Relaxed structures: Ge3SiO8

In Ge3SiO8, every Ge atom was replaced by Ti or Sn. Each began in the structure of Ge3SiO8, and the atoms and the lattice relaxed within its symmetry.

Ti3SiO8 (C2/m), relaxed in r2SCAN (VASP):
{"group": "C2/m", "cell": {"a": 8.941, "b": 5.804, "c": 4.51, "beta": 90.13}, "sites": [["O", "4i", 0.146, 0.5, 0.183], ["O", "4i", 0.1482, 0, 0.2142], ["O", "8j", 0.0949, 0.2291, 0.6858], ["Si", "2c", 0, 0, 0.5], ["Ti", "2d", 0, 0.5, 0.5], ["Ti", "4e", 0.25, 0.25, 0]]}

Ti3SiO8 (C2/m), held on the lattice of Ge3SiO8, relaxed in r2SCAN (VASP):
{"group": "C2/m", "cell": {"a": 8.696, "b": 5.656, "c": 4.362, "beta": 90.18}, "sites": [["O", "4i", 0.1401, 0.5, 0.8254], ["O", "4i", 0.143, 0, 0.79], ["O", "8j", 0.0996, 0.229, 0.3188], ["Si", "2c", 0, 0, 0.5], ["Ti", "2d", 0, 0.5, 0.5], ["Ti", "4e", 0.25, 0.25, 0]]}
